Relaxed structures: La2Cd2PSbO2

In La2Cd2PSbO2, one O atom in 8 was replaced by N, F or S. All runs used one cell of 32 atoms, in which the atoms and the lattice relaxed.

La2Cd2PSbO2 (P4mm), relaxed in r2SCAN+D3(BJ)-ATM:
{"group": "P4mm", "cell": {"a": 4.249, "c": 9.399}, "sites": [["Cd", "2c", 0, 0.5, 0.6495], ["La", "1a", 0, 0, 0.001], ["La", "1b", 0.5, 0.5, 0.2433], ["O", "2c", 0, 0.5, 0.1231], ["P", "1b", 0.5, 0.5, 0.8258], ["Sb", "1a", 0, 0, 0.4418]]}

La2Cd2PSbO2 (P4mm), relaxed in HSE06:
{"group": "P4mm", "cell": {"a": 4.259, "c": 9.465}, "sites": [["Cd", "2c", 0, 0.5, 0.6492], ["La", "1a", 0, 0, 0.0037], ["La", "1b", 0.5, 0.5, 0.2416], ["O", "2c", 0, 0.5, 0.1233], ["P", "1b", 0.5, 0.5, 0.824], ["Sb", "1a", 0, 0, 0.4427]]}

N substituting for O in La2Cd2PSbO2 (P4mm), 1 in 8, relaxed in r2SCAN:
32
Lattice="0 -8.5014 0 -8.5317 0 0 4.2658 -4.2507 -9.6389" pbc="T T T"
La 0.063 -8.501 -9.594
La 4.203 -8.501 -9.594
La 0.015 -4.251 -9.608
La 4.251 -4.251 -9.608
O -4.247 -10.656 -8.462
O -0.019 -10.656 -8.462
O -4.247 -6.347 -8.462
O -0.019 -6.347 -8.462
O -2.133 -4.251 -8.469
O 2.133 -4.251 -8.493
O -2.133 -8.501 -8.435
N 2.133 -8.501 -8.447
La -2.133 -10.622 -7.365
La -2.133 -6.381 -7.365
La 2.133 -10.585 -7.347
La 2.133 -6.418 -7.347
Sb -4.249 -8.501 -5.347
Sb -0.017 -8.501 -5.347
Sb -4.262 -4.251 -5.326
Sb -0.004 -4.251 -5.326
Cd -6.399 -8.501 -3.389
Cd -2.133 -8.501 -3.361
Cd -4.261 -6.382 -3.349
Cd -0.005 -6.382 -3.349
Cd -6.399 -4.251 -3.348
Cd -2.133 -4.251 -3.349
Cd -4.261 -2.12 -3.349
Cd -0.005 -2.12 -3.349
P -6.399 -6.391 -1.73
P -2.133 -6.384 -1.706
P -6.399 -2.111 -1.73
P -2.133 -2.118 -1.706

N substituting for O in La2Cd2PSbO2 (P4mm), 1 in 8, relaxed in PBEsol:
32
Lattice="0 -8.4266 0 -8.4242 0 0 4.2121 -4.2133 -9.4104" pbc="T T T"
La 0.054 -8.427 -9.393
La 4.158 -8.427 -9.393
O -4.194 -10.561 -8.264
O -0.018 -10.561 -8.264
O -4.194 -6.292 -8.264
O -0.018 -6.292 -8.264
O -2.106 -4.213 -8.269
O 2.106 -4.213 -8.295
O -2.106 -8.427 -8.234
N 2.106 -8.427 -8.247
La -2.106 -10.531 -7.168
La 2.106 -10.499 -7.158
La 2.106 -6.354 -7.158
La -2.106 -6.322 -7.168
Sb -4.202 -8.427 -5.262
Sb -0.01 -8.427 -5.262
Sb -4.212 -4.213 -5.238
Sb -0.001 -4.213 -5.238
Cd -6.318 -8.427 -3.292
Cd -2.106 -8.427 -3.272
Cd -4.207 -6.326 -3.271
Cd -0.005 -6.326 -3.271
Cd -6.318 -4.213 -3.258
Cd -2.106 -4.213 -3.261
Cd -4.207 -2.101 -3.271
Cd -0.005 -2.101 -3.271
P -6.318 -6.332 -1.644
P -2.106 -6.325 -1.623
P -6.318 -2.095 -1.644
P -2.106 -2.101 -1.623
La -4.201 0 -0.001
La -0.011 0 -0.001

N substituting for O in La2Cd2PSbO2 (P4mm), 1 in 8, relaxed in r2SCAN+D3(BJ)-ATM:
32
Lattice="0 -8.4631 0 -8.5097 0 0 4.2548 -4.2315 -9.5614" pbc="T T T"
La 0.063 -8.463 -9.527
La 4.192 -8.463 -9.527
La 0.013 -4.232 -9.543
La 4.242 -4.232 -9.543
O -4.236 -10.608 -8.393
O -0.019 -10.608 -8.393
O -2.127 -8.463 -8.365
N 2.127 -8.463 -8.376
O -4.236 -6.319 -8.393
O -0.019 -6.319 -8.393
O -2.127 -4.232 -8.403
O 2.127 -4.232 -8.428
La -2.127 -10.573 -7.296
La 2.127 -10.541 -7.278
La -2.127 -6.353 -7.296
La 2.127 -6.385 -7.278
Sb -4.243 -8.463 -5.309
Sb -0.012 -8.463 -5.309
Sb -4.254 -4.232 -5.298
Sb -0.001 -4.232 -5.298
Cd -6.382 -8.463 -3.353
Cd -2.127 -8.463 -3.331
Cd -4.251 -6.35 -3.319
Cd -0.004 -6.35 -3.319
Cd -6.382 -4.232 -3.331
Cd -2.127 -4.232 -3.338
Cd -4.251 -2.113 -3.319
Cd -0.004 -2.113 -3.319
P -6.382 -6.358 -1.703
P -2.127 -6.351 -1.685
P -6.382 -2.105 -1.703
P -2.127 -2.112 -1.685

N substituting for O in La2Cd2PSbO2 (P4mm), 1 in 8, relaxed in HSE06:
32
Lattice="0 -8.4253 0 -8.5803 0 0 4.2901 -4.2126 -9.6797" pbc="T T T"
La 0.075 -8.425 -9.621
La 4.215 -8.425 -9.621
La 0.018 -4.213 -9.637
La 4.272 -4.213 -9.637
O -4.272 -10.561 -8.496
O -0.018 -10.561 -8.496
O -2.145 -8.425 -8.48
N 2.145 -8.425 -8.482
O -4.272 -6.29 -8.496
O -0.018 -6.29 -8.496
O -2.145 -4.213 -8.515
O 2.145 -4.213 -8.534
La -2.145 -10.525 -7.421
La 2.145 -10.491 -7.391
La 2.145 -6.359 -7.391
La -2.145 -6.325 -7.421
Sb -4.267 -8.425 -5.359
Sb -0.023 -8.425 -5.359
Sb -4.283 -4.213 -5.34
Sb -0.007 -4.213 -5.34
Cd -6.435 -8.425 -3.433
Cd -2.145 -8.425 -3.393
Cd -6.435 -4.213 -3.391
Cd -2.145 -4.213 -3.387
Cd -4.285 -6.324 -3.329
Cd -0.005 -6.324 -3.329
Cd -4.285 -2.101 -3.329
Cd -0.005 -2.101 -3.329
P -6.435 -6.337 -1.75
P -2.145 -6.325 -1.719
P -6.435 -2.089 -1.75
P -2.145 -2.1 -1.719

F substituting for O in La2Cd2PSbO2 (P4mm), 1 in 8, relaxed in r2SCAN:
32
Lattice="0 -8.6336 0 -8.5038 0 0 4.2519 -4.3168 -9.3578" pbc="T T T"
O -4.271 -10.769 -8.206
O 0.019 -10.769 -8.206
O -2.126 -8.634 -8.195
F 2.126 -8.634 -8.224
O -4.271 -6.498 -8.206
O 0.019 -6.498 -8.206
O -2.126 -4.317 -8.226
O 2.126 -4.317 -8.195
La -2.126 -10.798 -7.074
La -2.126 -6.469 -7.074
La 2.126 -10.89 -7.043
La 2.126 -6.377 -7.043
Sb -4.304 -8.634 -5.221
Sb 0.052 -8.634 -5.221
Sb -4.228 -4.317 -5.238
Sb -0.024 -4.317 -5.238
Cd -2.126 -8.634 -3.279
Cd -4.258 -6.485 -3.293
Cd 0.007 -6.485 -3.293
Cd -6.378 -4.317 -3.308
Cd -4.258 -2.149 -3.293
Cd 0.007 -2.149 -3.293
Cd -2.126 -4.317 -3.224
Cd -6.378 -8.634 -3.122
P -2.126 -6.471 -1.64
P -6.378 -6.377 -1.627
P -6.378 -2.257 -1.627
P -2.126 -2.162 -1.64
La -8.378 -4.317 -0.061
La -4.378 -4.317 -0.061
La -8.486 -8.634 -0.007
La -4.269 -8.634 -0.007

F substituting for O in La2Cd2PSbO2 (P4mm), 1 in 8, relaxed in PBEsol:
32
Lattice="0 -8.5035 0 -8.454 0 0 4.227 -4.2518 -9.1457" pbc="T T T"
O -4.245 -10.605 -8.021
O 0.018 -10.605 -8.021
O -2.114 -8.504 -8.009
F 2.114 -8.504 -8.032
O -4.245 -6.402 -8.021
O 0.018 -6.402 -8.021
O -2.114 -4.252 -8.033
O 2.114 -4.252 -8.012
La 2.114 -10.719 -6.879
La -2.114 -10.633 -6.905
La -2.114 -6.374 -6.905
La 2.114 -6.288 -6.879
Sb -4.262 -8.504 -5.125
Sb 0.035 -8.504 -5.125
Sb -4.207 -4.252 -5.145
Sb -0.02 -4.252 -5.145
Cd -2.114 -8.504 -3.187
Cd -4.228 -6.381 -3.192
Cd 0.001 -6.381 -3.192
Cd -6.341 -4.252 -3.231
Cd -2.114 -4.252 -3.168
Cd -4.228 -2.122 -3.192
Cd 0.001 -2.122 -3.192
Cd -6.341 -8.504 -3.101
P -2.114 -6.366 -1.554
P -6.341 -6.316 -1.554
P -6.341 -2.188 -1.554
P -2.114 -2.138 -1.554
La -8.33 -4.252 -0.106
La -4.351 -4.252 -0.106
La -4.246 -8.504 -0.041
La 0.019 -8.504 -0.041

F substituting for O in La2Cd2PSbO2 (P4mm), 1 in 8, relaxed in r2SCAN+D3(BJ)-ATM:
32
Lattice="0 -8.6039 0 -8.4745 0 0 4.2373 -4.302 -9.2897" pbc="T T T"
F 2.119 -8.604 -8.163
O -2.119 -4.302 -8.166
O -4.258 -10.731 -8.146
O 0.02 -10.731 -8.146
O -2.119 -8.604 -8.135
O -4.258 -6.477 -8.146
O 0.02 -6.477 -8.146
O 2.119 -4.302 -8.136
La 2.119 -10.851 -6.982
La -2.119 -10.759 -7.016
La -2.119 -6.449 -7.016
La 2.119 -6.357 -6.982
Sb -4.288 -8.604 -5.192
Sb 0.051 -8.604 -5.192
Sb -4.211 -4.302 -5.206
Sb -0.026 -4.302 -5.206
Cd -2.119 -8.604 -3.254
Cd -4.243 -6.463 -3.268
Cd 0.006 -6.463 -3.268
Cd -6.356 -4.302 -3.287
Cd -4.243 -2.141 -3.268
Cd 0.006 -2.141 -3.268
Cd -2.119 -4.302 -3.199
Cd -6.356 -8.604 -3.102
P -6.356 -6.358 -1.607
P -2.119 -6.449 -1.618
P -6.356 -2.246 -1.607
P -2.119 -2.155 -1.618
La -8.354 -4.302 -0.071
La -4.358 -4.302 -0.071
La -8.459 -8.604 -0.018
La -4.253 -8.604 -0.018

S substituting for O in La2Cd2PSbO2 (P4mm), 1 in 8, relaxed in r2SCAN:
32
Lattice="0 -8.6307 0 -8.6336 0 0 4.3168 -4.3153 -9.5284" pbc="T T T"
La -4.288 -4.315 -9.494
La -0.028 -4.315 -9.494
S 2.158 -8.631 -8.379
O -2.158 -4.315 -8.364
O -4.255 -10.857 -8.348
O -0.062 -10.857 -8.348
O -2.158 -8.631 -8.35
O -4.255 -6.404 -8.348
O -0.062 -6.404 -8.348
O 2.158 -4.315 -8.328
La -2.158 -10.835 -7.222
La -2.158 -6.427 -7.222
La 2.158 -10.985 -7.097
La 2.158 -6.276 -7.097
Sb -4.335 -8.631 -5.323
Sb 0.018 -8.631 -5.323
Sb -4.25 -4.315 -5.255
Sb -0.067 -4.315 -5.255
Cd -6.475 -8.631 -3.392
Cd -2.158 -8.631 -3.391
Cd -6.475 -4.315 -3.414
Cd -4.289 -6.506 -3.346
Cd -0.028 -6.506 -3.346
Cd -4.289 -2.125 -3.346
Cd -0.028 -2.125 -3.346
Cd -2.158 -4.315 -3.184
P -6.475 -6.45 -1.722
P -2.158 -6.517 -1.686
P -6.475 -2.181 -1.722
P -2.158 -2.114 -1.686
La -8.409 -4.315 -0.083
La -4.541 -4.315 -0.083

S substituting for O in La2Cd2PSbO2 (P4mm), 1 in 8, relaxed in PBEsol:
32
Lattice="0 -8.5375 0 -8.5373 0 0 4.2687 -4.2688 -9.301" pbc="T T T"
La -4.246 -4.269 -9.3
La -0.023 -4.269 -9.3
O -4.218 -10.733 -8.151
O -0.051 -10.733 -8.151
S 2.134 -8.538 -8.173
O -4.218 -6.342 -8.151
O -0.051 -6.342 -8.151
O -2.134 -4.269 -8.172
O -2.134 -8.538 -8.147
O 2.134 -4.269 -8.142
La -2.134 -10.712 -7.04
La -2.134 -6.363 -7.04
La 2.134 -10.868 -6.909
La 2.134 -6.207 -6.909
Sb -4.293 -8.538 -5.245
Sb 0.024 -8.538 -5.245
Sb -4.187 -4.269 -5.157
Sb -0.082 -4.269 -5.157
Cd -6.403 -8.538 -3.307
Cd -2.134 -8.538 -3.305
Cd -4.238 -6.44 -3.259
Cd -0.03 -6.44 -3.259
Cd -6.403 -4.269 -3.333
Cd -4.238 -2.098 -3.259
Cd -0.03 -2.098 -3.259
Cd -2.134 -4.269 -3.087
P -6.403 -6.385 -1.645
P -2.134 -6.446 -1.588
P -6.403 -2.153 -1.645
P -2.134 -2.092 -1.588
La -8.323 -4.269 -0.112
La -4.483 -4.269 -0.112

S substituting for O in La2Cd2PSbO2 (P4mm), 1 in 8, relaxed in r2SCAN+D3(BJ)-ATM:
32
Lattice="0 -8.5978 0 -8.6052 0 0 4.3026 -4.2989 -9.4499" pbc="T T T"
La -4.276 -4.299 -9.429
La -0.027 -4.299 -9.429
O -4.244 -10.812 -8.28
O -0.058 -10.812 -8.28
O -2.151 -8.598 -8.278
S 2.151 -8.598 -8.31
O -4.244 -6.383 -8.28
O -0.058 -6.383 -8.28
O -2.151 -4.299 -8.297
O 2.151 -4.299 -8.263
La -2.151 -10.791 -7.154
La -2.151 -6.404 -7.154
La 2.151 -10.943 -7.029
La 2.151 -6.253 -7.029
Sb -4.322 -8.598 -5.294
Sb 0.019 -8.598 -5.294
Sb -4.233 -4.299 -5.216
Sb -0.07 -4.299 -5.216
Cd -6.454 -8.598 -3.366
Cd -2.151 -8.598 -3.365
Cd -6.454 -4.299 -3.385
Cd -4.274 -6.483 -3.317
Cd -0.029 -6.483 -3.317
Cd -4.274 -2.115 -3.317
Cd -0.029 -2.115 -3.317
Cd -2.151 -4.299 -3.151
P -2.151 -6.494 -1.659
P -6.454 -6.43 -1.699
P -6.454 -2.168 -1.699
P -2.151 -2.104 -1.659
La -8.384 -4.299 -0.092
La -4.524 -4.299 -0.092

S substituting for O in La2Cd2PSbO2 (P4mm), 1 in 8, relaxed in HSE06:
32
Lattice="0 -8.6229 0 -8.6302 0 0 4.3151 -4.3115 -9.5196" pbc="T T T"
La -4.285 -4.311 -9.468
La -0.03 -4.311 -9.468
S 2.158 -8.623 -8.376
O -2.158 -4.311 -8.355
O -4.25 -10.848 -8.338
O -0.065 -10.848 -8.338
O -2.158 -8.623 -8.335
O -4.25 -6.397 -8.338
O -0.065 -6.397 -8.338
O 2.158 -4.311 -8.316
La -2.158 -10.828 -7.219
La -2.158 -6.418 -7.219
La 2.158 -10.975 -7.097
La 2.158 -6.271 -7.097
Sb -4.338 -8.623 -5.318
Sb 0.023 -8.623 -5.318
Sb -4.246 -4.311 -5.254
Sb -0.069 -4.311 -5.254
Cd -6.473 -8.623 -3.386
Cd -2.158 -8.623 -3.396
Cd -6.473 -4.311 -3.418
Cd -4.288 -6.498 -3.345
Cd -0.027 -6.498 -3.345
Cd -4.288 -2.125 -3.345
Cd -0.027 -2.125 -3.345
Cd -2.158 -4.311 -3.18
P -2.158 -6.514 -1.694
P -6.473 -6.438 -1.725
P -6.473 -2.185 -1.725
P -2.158 -2.109 -1.694
La -8.4 -4.311 -0.067
La -4.545 -4.311 -0.067
